Computed properties of CrPI (P-6m2)

This crystal was built from WPBr (P-6m2; itself made from WSe2 by substitution) by replacing Br by I, then replacing W by Cr.

VASP relaxed the cell in rev-vdW-DF2, with PBE PAW potentials (P, Cr_pv, I), a 500 eV cutoff, Gaussian smearing of 0.1 eV.

Computing times, on virtual CPUs of a shared server
Method | k-points | One run
rev-vdW-DF2 (VASP) | 14×14×3 | 4.5 min on 4 CPUs
One run is the wall time to compute the 6-atom cell from scratch, at fixed geometry with those k-points, plus any analysis of its bands, orbitals and charges, which differs between methods.

A machine-learned potential finds that this structure, once disturbed, distorts and gains at least 122 meV per atom. The density of states is a broadened average over interpolated bands, and can be 20% or more from the value at the Fermi level itself. The formation energy's elemental references include the I2 molecule and orthorhombic P. The spins were started parallel, and another order may lie lower.

The crystal is hexagonal (P-6m2). Its primitive cell in fractional coordinates:
a, b, c = 3.662, 3.662, 12.448 Å; α, β, γ = 90°, 90°, 120°
P 0 0 0.5877
P 0 0 0.4123
I 0.3333 0.6667 0.1489
I 0.3333 0.6667 0.8511
Cr 0.3333 0.6667 0.5
Cr 0 0 0

Property | rev-vdW-DF2
Formation energy (eV/atom) | −0.090
Spin moment per atom (μB) | 0.81
Volume per atom (Å³) | 24.09
Density of states at E_F (states/eV per atom) | 0.62

It has no band gap in rev-vdW-DF2, and the states at the Fermi level are mainly Cr d. Local-orbital PBE in the program CP2K has no result, as it didn't converge within the allowed steps.